Relaxed structures: Ba2SnPbO6

Biaxial strain was applied to Ba2SnPbO6 in the (001) plane. Positive strain is tensile. The atoms and the rest of the lattice relaxed, so that the only stress is the imposed one.

Ba2SnPbO6 (Fm-3m), unstable to distortion according to a learned potential, relaxed in PBE (VASP):
{"group": "Fm-3m", "cell": {"a": 8.527}, "sites": [["Ba", "8c", 0.25, 0.25, 0.25], ["O", "24e", 0, 0, 0.2558], ["Pb", "4a", 0, 0, 0], ["Sn", "4b", 0, 0, 0.5]]}

Ba2SnPbO6 (Fm-3m), -2% biaxial strain in the (001) plane, relaxed in PBE (VASP):
{"group": "I4/mmm", "cell": {"a": 5.909, "c": 8.628}, "sites": [["Ba", "4d", 0, 0.5, 0.25], ["O", "4e", 0, 0, 0.2564], ["O", "8h", 0.2448, 0.2448, 0.5], ["Pb", "2a", 0, 0, 0], ["Sn", "2b", 0, 0, 0.5]]}

Ba2SnPbO6 (Fm-3m), -1% biaxial strain in the (001) plane, relaxed in PBE (VASP):
{"group": "I4/mmm", "cell": {"a": 5.969, "c": 8.576}, "sites": [["Ba", "4d", 0, 0.5, 0.25], ["O", "4e", 0, 0, 0.2561], ["O", "8h", 0.2445, 0.2445, 0.5], ["Pb", "2a", 0, 0, 0], ["Sn", "2b", 0, 0, 0.5]]}

Ba2SnPbO6 (Fm-3m), +1% biaxial strain in the (001) plane, relaxed in PBE (VASP):
{"group": "I4/mmm", "cell": {"a": 6.09, "c": 8.482}, "sites": [["Ba", "4d", 0, 0.5, 0.25], ["O", "4e", 0, 0, 0.2555], ["O", "8h", 0.2438, 0.2438, 0.5], ["Pb", "2a", 0, 0, 0], ["Sn", "2b", 0, 0, 0.5]]}

Ba2SnPbO6 (Fm-3m), +2% biaxial strain in the (001) plane, relaxed in PBE (VASP):
{"group": "I4/mmm", "cell": {"a": 6.15, "c": 8.44}, "sites": [["Ba", "4d", 0, 0.5, 0.25], ["O", "4e", 0, 0, 0.2551], ["O", "8h", 0.2434, 0.2434, 0.5], ["Pb", "2a", 0, 0, 0], ["Sn", "2b", 0, 0, 0.5]]}

Ba2SnPbO6 (Fm-3m), +2% biaxial strain in the (001) plane, relaxed in r2SCAN (VASP):
{"group": "I4/mmm", "cell": {"a": 6.082, "c": 8.34}, "sites": [["Ba", "4d", 0, 0.5, 0.25], ["O", "4e", 0, 0, 0.2549], ["O", "8h", 0.2434, 0.2434, 0.5], ["Pb", "2a", 0, 0, 0], ["Sn", "2b", 0, 0, 0.5]]}

Ba2SnPbO6 (Fm-3m), +2% biaxial strain in the (001) plane, other dimensions held, relaxed in PBE (VASP):
{"group": "I4/mmm", "cell": {"a": 6.15, "c": 8.527}, "sites": [["Ba", "4d", 0, 0.5, 0.25], ["O", "4e", 0, 0, 0.2555], ["O", "8h", 0.2434, 0.2434, 0.5], ["Pb", "2a", 0, 0, 0], ["Sn", "2b", 0, 0, 0.5]]}
